Relaxed structures: WMoS2Se2

One point defect at a time was put into WMoS2Se2: Mo vacancy (next to 2 S and 4 Se); W-on-Mo antisite (next to 1 S and 5 Se); Mo-on-W antisite (next to 4 S and 2 Se). The perfect cell has 24 atoms. Its lattice was held, and the atoms relaxed.

A neutral Mo vacancy (next to 2 S and 4 Se) in WMoS2Se2 (Pm), 24-atom cell, relaxed in PBE+D3(BJ) (VASP):
23
Lattice="5.5678 3.2172 -0.0002 5.5678 -3.2172 -0.0002 -3.6891 0 -12.4271" pbc="T T T"
Se -2.151 0 -11.053
Se 3.875 0 -10.876
Se 0.948 -1.323 -10.727
Se 0.948 1.323 -10.727
Se -0.099 0 -7.819
Se 5.508 0 -7.839
S 2.71 -1.609 -7.671
S 2.71 1.609 -7.671
W 6.437 -1.611 -6.109
W 3.629 0 -6.125
W 9.184 0 -6.111
W 6.437 1.611 -6.109
S 2.722 -1.6 -4.563
S -0.081 0 -4.575
S 5.489 0 -4.575
S 2.722 1.6 -4.563
Se 2.103 0 -1.887
Se 7.636 0 -1.788
S 4.861 -1.7 -1.462
S 4.861 1.7 -1.462
Mo 5.694 0 -0.199
Mo 2.88 -1.521 -0.094
Mo 2.88 1.521 -0.094

A neutral W-on-Mo antisite (next to 1 S and 5 Se) in WMoS2Se2 (Pm), 24-atom cell, relaxed in PBE+D3(BJ) (VASP):
24
Lattice="5.5678 3.2172 -0.0002 5.5678 -3.2172 -0.0002 -3.6891 0 -12.4271" pbc="T T T"
Se 0.963 -1.609 -10.781
Se -1.842 0.002 -10.804
Se 3.726 -0.002 -10.804
Se 0.961 1.609 -10.78
Se 0.012 0 -7.853
Se 5.58 0 -7.853
S 2.793 -1.609 -7.69
S 2.794 1.609 -7.691
W 6.523 -1.609 -6.131
W 3.707 0 -6.14
W 9.274 0 -6.14
W 6.523 1.609 -6.131
S 2.804 -1.609 -4.577
S 0.003 0 -4.602
S 5.571 0 -4.602
S 2.804 1.609 -4.578
Se 1.855 0.003 -1.766
Se 7.423 -0.003 -1.766
S 4.638 -1.609 -1.604
S 4.639 1.609 -1.603
W 2.801 -1.609 -0.068
Mo 5.549 0.004 -0.073
Mo 2.805 1.609 -0.065
Mo 5.549 3.214 -0.073

A neutral Mo-on-W antisite (next to 4 S and 2 Se) in WMoS2Se2 (Pm), 24-atom cell, relaxed in PBE+D3(BJ) (VASP):
24
Lattice="5.5678 3.2172 -0.0002 5.5678 -3.2172 -0.0002 -3.6891 0 -12.4271" pbc="T T T"
Se 0.96 -1.609 -10.784
Se -1.842 0 -10.806
Se 3.726 0 -10.806
Se 0.96 1.609 -10.783
Se 0.014 -0.002 -7.851
Se 5.581 0.002 -7.851
S 2.795 -1.609 -7.689
S 2.793 1.609 -7.686
W 6.517 -1.609 -6.13
W 3.71 -0.005 -6.139
W 9.278 0.005 -6.139
Mo 6.524 1.609 -6.134
S 2.805 -1.609 -4.58
S 0.003 0.001 -4.604
S 5.571 -0.001 -4.604
S 2.803 1.609 -4.58
Se 1.856 0 -1.764
Se 7.424 0 -1.764
S 4.638 -1.609 -1.602
S 4.638 1.609 -1.601
Mo 2.8 -1.609 -0.065
Mo -0.017 0 -0.074
Mo 5.551 0 -0.074
Mo 2.8 1.609 -0.065
